Crystal record: Li4C2S5O (P1)

Li4C2S5O was derived from Li2CO3 (C2/c) by replacing 83.3% of the O by S in an ordered pattern.

Method
Structure relaxed by PBEsol in the program VASP. Also run on that structure: the hybrid HSE06@PBE (GPAW) and r2SCAN (Quantum ESPRESSO).

Computing times, on virtual CPUs of a shared server
Method | k-points | One run
PBEsol (VASP) | 6×6×4 | not given
r2SCAN (Quantum ESPRESSO) | 6×6×4 | 7.5 min on 16 CPUs
HSE06@PBE (GPAW) | 3×3×3 | not given
One run is the wall time to compute the 12-atom cell from scratch, at fixed geometry with those k-points, plus any analysis of its bands, orbitals and charges, which differs between methods.

The cell's proportions changed by 29% as it relaxed. The HSE06@PBE k-mesh misses a band edge, which was reached by a step of 0.10 eV along the PBEsol bands. The formation energy's elemental references include diamond-cubic C and the S8 molecule. In PBEsol, the valence edge lies off the points of symmetry and was only roughly located, which at times puts the hole mass 10% or more off.

Structure
The crystal is triclinic, P1 (No. 1), with a = 5.544 Å, b = 5.856 Å, c = 7.780 Å, α = 78.0°, β = 75.9°, γ = 62.2°. Its sites are Li (0.121, 0.320, 0.373), (0.415, 0.708, 0.152), (0.889, 0.766, 0.687), (0.565, 0.273, 0.831); C (0.174, 0.026, 0.756), (0.802, 0.961, 0.237); S (0.230, 0.300, 0.666), (0.846, 0.673, 0.187), (0.457, 0.748, 0.821), (0.545, 0.241, 0.156), (0.016, 0.958, 0.366); O (0.942, 0.026, 0.768).

Properties
Property | Method and value
Band gap (eV) | PBEsol gives 1.69, HSE06@PBE gives 2.81, r2SCAN gives 2.03
Formation energy (eV/atom) | PBEsol gives −0.736
Volume per atom (Å³) | PBEsol gives 17.95
Harmonic-mean electron mass (m_e) | PBEsol gives 2.726
Harmonic-mean hole mass (m_e) | PBEsol gives 1.77

In PBEsol the gap is indirect; the valence edge is mainly S p; the conduction edge is mainly C p and S p. The machine-learned potential MACE-MPA-0 has no result, as it relaxes the crystal to another structure.